Tetragonal Cd3Cu2MgO6 from first principles

This crystal was modelled from Cd3Sn2ZnO6 (P4mm; itself made from SnO by substitution) by replacing Zn by Mg, then replacing Sn by Cu.

How was it computed?
rVV10: plane-wave DFT (VASP), gave the structure
LDA+U: plane-wave DFT (our DFT code; an effective U of 5 eV on Cu d (orthogonalised atomic orbitals)), relaxed for itself

Computing times, on virtual CPUs of a shared Intel Xeon (Granite Rapids) server
Method | k-points | One run
rVV10 (VASP) | 8×8×3 | not given
LDA+U (our DFT code) | 8×8×3 | 98 s on 1 CPU
One run is the wall time to compute the 12-atom cell from scratch, at fixed geometry with those k-points, plus any analysis of its bands, orbitals and charges, which differs between methods.

A machine-learned potential finds that this structure, once disturbed, distorts and gains at least 217 meV per atom. The density of states is a broadened average over interpolated bands, and can be 20% or more from the value at the Fermi level itself. The geometry comes from the rVV10 functional, which tends to make lattice constants too large, by up to about 3%.

Where are the atoms?
The crystal is tetragonal (P4mm). Its primitive cell in extended XYZ format, in Å:
12
Lattice="4.0669 0 0 0 4.0669 0 0 0 10.2405" pbc="T T T"
O 2.033 0 10.161
O 0 2.033 10.161
O 2.033 0 3.409
O 0 2.033 3.409
O 2.033 0 6.712
O 0 2.033 6.712
Mg 2.033 2.033 6.249
Cd 0 0 0.947
Cd 0 0 7.598
Cd 2.033 2.033 9.424
Cu 2.033 2.033 3.262
Cu 0 0 3.64

What does the calculation predict?
Method | Formation energy (eV/atom) | Volume per atom (Å³) | Density of states within 0.4 eV of E_F (states/eV per atom)
rVV10 | −0.986 | 14.11 | 0.31
LDA+U | n/a | 12.65 | 0.28

It has no band gap in rVV10, and the states at the Fermi level are mainly O p and Cu d.